Tetragonal Ba3AlNbO7 from first principles

This crystal was modelled from Sr3GaNbO7 (I4mm; itself made from Sr3Ti2O7 by substitution) by replacing Ga by Al, then replacing Sr by Ba.

We optimised the atoms and lattice with plane-wave PBEsol in VASP, keeping the symmetry. We then ran r2SCAN (VASP) on the result. For comparison we relaxed it with the machine-learned potential SevenNet-l3i5.

Computing times, on virtual CPUs of a shared server
Method | k-points | One run
PBEsol (VASP) | 6×6×6 | 3.9 min on 1 CPU
r2SCAN (VASP) | 6×6×6 | 4.3 min on 2 CPUs
SevenNet-l3i5 | n/a | 1 s on 1 CPU
One run is the wall time to compute the 12-atom cell from scratch, at fixed geometry with those k-points, plus any analysis of its bands, orbitals and charges, which differs between methods.

Band gap (eV): PBEsol gives 0.21, r2SCAN gives 0.52
Formation energy (eV/atom): PBEsol gives −2.947, SevenNet-l3i5 gives −2.790
Volume per atom (Å³): PBEsol gives 14.43, SevenNet-l3i5 gives 15.31

At 0 K, SevenNet-l3i5 finds it unstable, with imaginary vibration at the zone centre (down to 33i cm⁻¹).

The crystal is tetragonal (I4mm). Its primitive cell in fractional coordinates:
a, b, c = 3.98, 3.98, 11.29 Å; α, β, γ = 100.15°, 79.85°, 90°
O 0.4053 0.0947 0.1894
O 0.8106 0.1894 0.3789
O 0.0068 0.9932 0.9864
O 0.0976 0.4024 0.8048
O 0.5976 0.9024 0.8048
O 0.9053 0.5947 0.1894
O 0.187 0.813 0.6261
Al 0.8962 0.1038 0.2077
Ba 0.32 0.68 0.3601
Ba 0.4878 0.5122 0.0244
Ba 0.6922 0.3078 0.6157
Nb 0.0938 0.9062 0.8124

Nb has 6 O at 1.90 to 2.04 Å; Al has 6 O at 1.87 to 2.42 Å.